Relaxed structures: YSc2Ga3N6

Biaxial strain was applied to YSc2Ga3N6 in the (010) plane. Positive strain is tensile. Indices refer to the conventional cell of the ordered crystal (C2). The atoms and the rest of the lattice relaxed, so that the only stress is the imposed one.

YSc2Ga3N6 (C2), +0.5% biaxial strain in the (010) plane, relaxed in PBEsol (VASP):
{"group": "C2", "cell": {"a": 5.544, "b": 9.264, "c": 5.517, "beta": 111.07}, "sites": [["Ga", "2a", 0, 0.3375, 0], ["Ga", "2b", 0, 0.4921, 0.5], ["Ga", "2b", 0, 0.8328, 0.5], ["N", "4c", 0.2334, 0.3416, 0.7476], ["N", "4c", 0.2409, 0.9879, 0.744], ["N", "4c", 0.2484, 0.6695, 0.7349], ["Sc", "2a", 0, 0.0032, 0], ["Sc", "2b", 0, 0.1692, 0.5], ["Y", "2a", 0, 0.6673, 0]]}

YSc2Ga3N6 (C2), +1% biaxial strain in the (010) plane, relaxed in PBEsol (VASP):
{"group": "C2", "cell": {"a": 5.571, "b": 9.24, "c": 5.544, "beta": 111.07}, "sites": [["Ga", "2a", 0, 0.3377, 0], ["Ga", "2b", 0, 0.492, 0.5], ["Ga", "2b", 0, 0.8327, 0.5], ["N", "4c", 0.2327, 0.3415, 0.7478], ["N", "4c", 0.2401, 0.988, 0.7445], ["N", "4c", 0.2477, 0.6693, 0.7344], ["Sc", "2a", 0, 0.0037, 0], ["Sc", "2b", 0, 0.169, 0.5], ["Y", "2a", 0, 0.6674, 0]]}

YSc2Ga3N6 (C2), +1.5% biaxial strain in the (010) plane, relaxed in PBEsol (VASP):
{"group": "C2", "cell": {"a": 5.599, "b": 9.216, "c": 5.572, "beta": 111.07}, "sites": [["Ga", "2a", 0, 0.3379, 0], ["Ga", "2b", 0, 0.4919, 0.5], ["Ga", "2b", 0, 0.8325, 0.5], ["N", "4c", 0.2319, 0.3414, 0.7481], ["N", "4c", 0.2394, 0.988, 0.7451], ["N", "4c", 0.2469, 0.6692, 0.7339], ["Sc", "2a", 0, 0.0042, 0], ["Sc", "2b", 0, 0.1689, 0.5], ["Y", "2a", 0, 0.6674, 0]]}

YSc2Ga3N6 (C2), +1.5% biaxial strain in the (010) plane, other dimensions held, relaxed in PBEsol (VASP):
{"group": "C2", "cell": {"a": 5.599, "b": 9.29, "c": 5.572, "beta": 111.07}, "sites": [["Ga", "2a", 0, 0.3382, 0], ["Ga", "2b", 0, 0.4915, 0.5], ["Ga", "2b", 0, 0.8327, 0.5], ["N", "4c", 0.2324, 0.3414, 0.748], ["N", "4c", 0.2398, 0.988, 0.7449], ["N", "4c", 0.2474, 0.6692, 0.7343], ["Sc", "2a", 0, 0.0038, 0], ["Sc", "2b", 0, 0.1692, 0.5], ["Y", "2a", 0, 0.6675, 0]]}
